Relaxed structures: Ta2MoPd

In Ta2MoPd, one Ta atom in 16 was replaced by Sc or W. All runs used one cell of 32 atoms, in which the atoms and the lattice relaxed.

Sc substituting for Ta in Ta2MoPd (P4/mmm), 1 in 16, relaxed in r2SCAN:
{"group": "I4mm", "cell": {"a": 9.217, "c": 12.554}, "sites": [["Mo", "8d", 0, 0.2497, 0.5003], ["Mo", "8d", 0, 0.2518, 0.0012], ["Pd", "8d", 0, 0.2529, 0.2504], ["Pd", "8d", 0, 0.2586, 0.7492], ["Sc", "2a", 0, 0, 0.8692], ["Ta", "2a", 0, 0, 0.1207], ["Ta", "2a", 0, 0, 0.3798], ["Ta", "2a", 0, 0, 0.617], ["Ta", "4b", 0, 0.5, 0.1198], ["Ta", "4b", 0, 0.5, 0.3824], ["Ta", "8c", 0.2498, 0.2498, 0.1198], ["Ta", "8c", 0.2499, 0.2499, 0.3813]]}

Sc substituting for Ta in Ta2MoPd (P4/mmm), 1 in 16, relaxed in PBEsol:
{"group": "I4mm", "cell": {"a": 9.165, "c": 12.458}, "sites": [["Mo", "8d", 0, 0.2496, 0.5002], ["Mo", "8d", 0, 0.2515, 0.001], ["Pd", "8d", 0, 0.253, 0.2504], ["Pd", "8d", 0, 0.2577, 0.7493], ["Sc", "2a", 0, 0, 0.8699], ["Ta", "2a", 0, 0, 0.1209], ["Ta", "2a", 0, 0, 0.3795], ["Ta", "2a", 0, 0, 0.6177], ["Ta", "4b", 0, 0.5, 0.1198], ["Ta", "4b", 0, 0.5, 0.3821], ["Ta", "8c", 0.2497, 0.2497, 0.12], ["Ta", "8c", 0.2499, 0.2499, 0.881]]}

Sc substituting for Ta in Ta2MoPd (P4/mmm), 1 in 16, relaxed in HSE06:
{"group": "I4mm", "cell": {"a": 9.201, "c": 12.563}, "sites": [["Mo", "8d", 0, 0.2496, 0.5004], ["Mo", "8d", 0, 0.2521, 0.0012], ["Pd", "8d", 0, 0.2543, 0.2503], ["Pd", "8d", 0, 0.2604, 0.7493], ["Sc", "2a", 0, 0, 0.8686], ["Ta", "2a", 0, 0, 0.1202], ["Ta", "2a", 0, 0, 0.3805], ["Ta", "2a", 0, 0, 0.616], ["Ta", "4b", 0, 0.5, 0.1196], ["Ta", "4b", 0, 0.5, 0.3831], ["Ta", "8c", 0.2497, 0.2497, 0.1193], ["Ta", "8c", 0.2499, 0.2499, 0.3819]]}

Sc substituting for Ta in Ta2MoPd (P4/mmm), 1 in 16, relaxed in HISS:
{"group": "I4mm", "cell": {"a": 9.185, "c": 12.562}, "sites": [["Mo", "8d", 0, 0.2496, 0.5004], ["Mo", "8d", 0, 0.2521, 0.0012], ["Pd", "8d", 0, 0.2547, 0.2502], ["Pd", "8d", 0, 0.2611, 0.7492], ["Sc", "2a", 0, 0, 0.8682], ["Ta", "2a", 0, 0, 0.1202], ["Ta", "2a", 0, 0, 0.3806], ["Ta", "2a", 0, 0, 0.6156], ["Ta", "4b", 0, 0.5, 0.1195], ["Ta", "4b", 0, 0.5, 0.3834], ["Ta", "8c", 0.2497, 0.2497, 0.1192], ["Ta", "8c", 0.2498, 0.2498, 0.3821]]}

W substituting for Ta in Ta2MoPd (P4/mmm), 1 in 16, relaxed in r2SCAN:
{"group": "I4mm", "cell": {"a": 9.196, "c": 12.506}, "sites": [["Mo", "8d", 0, 0.2501, 0.4996], ["Mo", "8d", 0, 0.2504, 0.9996], ["Pd", "8d", 0, 0.2397, 0.7494], ["Pd", "8d", 0, 0.2431, 0.2504], ["Ta", "2a", 0, 0, 0.1171], ["Ta", "2a", 0, 0, 0.3807], ["Ta", "2a", 0, 0, 0.6196], ["Ta", "4b", 0, 0.5, 0.1211], ["Ta", "4b", 0, 0.5, 0.3787], ["Ta", "8c", 0.2488, 0.2488, 0.8795], ["Ta", "8c", 0.2497, 0.2497, 0.1199], ["W", "2a", 0, 0, 0.8893]]}

W substituting for Ta in Ta2MoPd (P4/mmm), 1 in 16, relaxed in PBEsol:
{"group": "I4mm", "cell": {"a": 9.152, "c": 12.407}, "sites": [["Mo", "8d", 0, 0.2502, 0.4996], ["Mo", "8d", 0, 0.2504, 0.9996], ["Pd", "8d", 0, 0.2397, 0.7496], ["Pd", "8d", 0, 0.2434, 0.2503], ["Ta", "2a", 0, 0, 0.1175], ["Ta", "2a", 0, 0, 0.3805], ["Ta", "2a", 0, 0, 0.6193], ["Ta", "4b", 0, 0.5, 0.1216], ["Ta", "4b", 0, 0.5, 0.3783], ["Ta", "8c", 0.249, 0.249, 0.8793], ["Ta", "8c", 0.2498, 0.2498, 0.1202], ["W", "2a", 0, 0, 0.8887]]}

W substituting for Ta in Ta2MoPd (P4/mmm), 1 in 16, relaxed in HSE06:
{"group": "I4mm", "cell": {"a": 9.183, "c": 12.506}, "sites": [["Mo", "8d", 0, 0.2502, 0.4995], ["Mo", "8d", 0, 0.2508, 0.9997], ["Pd", "8d", 0, 0.2361, 0.7491], ["Pd", "8d", 0, 0.2398, 0.2508], ["Ta", "2a", 0, 0, 0.1158], ["Ta", "2a", 0, 0, 0.3808], ["Ta", "2a", 0, 0, 0.6191], ["Ta", "4b", 0, 0.5, 0.1206], ["Ta", "4b", 0, 0.5, 0.3791], ["Ta", "8c", 0.2485, 0.2485, 0.8796], ["Ta", "8c", 0.2497, 0.2497, 0.1199], ["W", "2a", 0, 0, 0.8908]]}

W substituting for Ta in Ta2MoPd (P4/mmm), 1 in 16, relaxed in HISS:
{"group": "I4mm", "cell": {"a": 9.168, "c": 12.491}, "sites": [["Mo", "8d", 0, 0.2503, 0.4995], ["Mo", "8d", 0, 0.2509, 0.9996], ["Pd", "8d", 0, 0.2355, 0.7491], ["Pd", "8d", 0, 0.2389, 0.2508], ["Ta", "2a", 0, 0, 0.1155], ["Ta", "2a", 0, 0, 0.3808], ["Ta", "2a", 0, 0, 0.6194], ["Ta", "4b", 0, 0.5, 0.1203], ["Ta", "4b", 0, 0.5, 0.3793], ["Ta", "8c", 0.2484, 0.2484, 0.8795], ["Ta", "8c", 0.2497, 0.2497, 0.1199], ["W", "2a", 0, 0, 0.8914]]}
